Tetragonal Y2ScAlN4 from first principles

This crystal was built from YScN2 (P4/mmm; itself made from ScN by substitution) by replacing 50% of the Sc by Al in an ordered pattern.

How was it computed?
PBE: plane-wave DFT (VASP), gave the structure
G0W0@PBEsol: many-body GW (VASP), at the PBE geometry
PET-OMat-S+D3(BJ): machine-learned potential, relaxed for itself

Computing times, on virtual CPUs of a shared server
Method | k-points | One run
PBE (VASP) | 6×6×6 | not given
r2SCAN (VASP) | 6×6×6 | not given
HSE06 (Quantum ESPRESSO) | 3×3×3 | 5.9 min on 8 CPUs
G0W0@PBEsol (VASP) | 3×3×3 | not given
PET-OMat-S+D3(BJ) | n/a | under 1 s on 1 CPU
One run is the wall time to compute the 8-atom cell from scratch, at fixed geometry with those k-points, plus any analysis of its bands, orbitals and charges, which differs between methods.

A machine-learned potential finds that this structure, once disturbed, distorts and gains at least 59 meV per atom. The G0W0@PBEsol gap is rough, as its k-mesh is coarse.

Where are the atoms?
The crystal is tetragonal (I4/mmm). Its primitive cell in extended XYZ format, in Å:
8
Lattice="-3.3219 3.3219 0 -3.3219 -3.3219 0 3.3219 0 4.6183" pbc="T T T"
N 0 0 2.309
N -3.322 0 2.309
N -1.661 -1.661 0.1
N -1.661 -1.661 4.518
Al -1.661 -1.661 2.309
Sc -1.661 1.661 2.309
Y 0 0 0
Y -3.322 0 0

What does the calculation predict?
Property | Method and value
Band gap (eV) | PBE gives 0.46, G0W0@PBEsol gives 1.19
Formation energy (eV/atom) | PBE gives −1.375, PET-OMat-S+D3(BJ) gives −1.574
Volume per atom (Å³) | PBE gives 12.74, PET-OMat-S+D3(BJ) gives 12.42
Bulk modulus (GPa) | PBE gives 173, PET-OMat-S+D3(BJ) gives 175
Harmonic-mean hole mass (m_e) | PBE gives 0.36

In PBE the gap is direct in this ordered cell; the valence edge is mainly N p; the conduction edge is mainly Y d and Sc d. The hybrid HSE06 in the program Quantum ESPRESSO disagrees on the band gap, giving 1.49 eV.

What is known of its stability?
At 0 K, PBE finds it unstable, with imaginary vibration at the zone centre (down to 279i cm⁻¹).